Relaxed structures: MoRu

In MoRu, every Ru atom was replaced by Ir or Pt. Each began in the structure of MoRu, and the atoms and the lattice relaxed within its symmetry.

MoIr (P-3m1), unstable to distortion according to a learned potential, relaxed in r2SCAN (VASP):
{"group": "P-3m1", "cell": {"a": 2.746, "c": 18.503}, "sites": [["Ir", "2d", "1/3", "2/3", 0.1817], ["Ir", "2d", "1/3", "2/3", 0.9401], ["Mo", "2d", "1/3", "2/3", 0.4328], ["Mo", "2d", "1/3", "2/3", 0.7015]]}

MoIr (P-3m1), unstable to distortion according to a learned potential, relaxed in PBEsol (VASP):
{"group": "P-3m1", "cell": {"a": 2.733, "c": 18.334}, "sites": [["Ir", "2d", "1/3", "2/3", 0.1822], ["Ir", "2d", "1/3", "2/3", 0.9399], ["Mo", "2d", "1/3", "2/3", 0.4332], ["Mo", "2d", "1/3", "2/3", 0.7005]]}

MoPt (P-3m1), unstable to distortion according to a learned potential, relaxed in r2SCAN (VASP):
{"group": "P-3m1", "cell": {"a": 2.759, "c": 18.97}, "sites": [["Mo", "2d", "1/3", "2/3", 0.4352], ["Mo", "2d", "1/3", "2/3", 0.6945], ["Pt", "2d", "1/3", "2/3", 0.1901], ["Pt", "2d", "1/3", "2/3", 0.9368]]}

MoPt (P-3m1), unstable to distortion according to a learned potential, relaxed in PBEsol (VASP):
{"group": "P-3m1", "cell": {"a": 2.745, "c": 18.747}, "sites": [["Mo", "2d", "1/3", "2/3", 0.4355], ["Mo", "2d", "1/3", "2/3", 0.694], ["Pt", "2d", "1/3", "2/3", 0.1898], ["Pt", "2d", "1/3", "2/3", 0.937]]}

MoPt (P-3m1), held on the lattice of MoRu, relaxed in r2SCAN (VASP):
{"group": "P-3m1", "cell": {"a": 2.734, "c": 18.228}, "sites": [["Mo", "2d", "1/3", "2/3", 0.4358], ["Mo", "2d", "1/3", "2/3", 0.6936], ["Pt", "2d", "1/3", "2/3", 0.1891], ["Pt", "2d", "1/3", "2/3", 0.9372]]}

MoPt (P-3m1), held on the lattice of MoRu, relaxed in PBEsol (VASP):
{"group": "P-3m1", "cell": {"a": 2.72, "c": 18.042}, "sites": [["Mo", "2d", "1/3", "2/3", 0.4362], ["Mo", "2d", "1/3", "2/3", 0.6926], ["Pt", "2d", "1/3", "2/3", 0.1894], ["Pt", "2d", "1/3", "2/3", 0.9372]]}
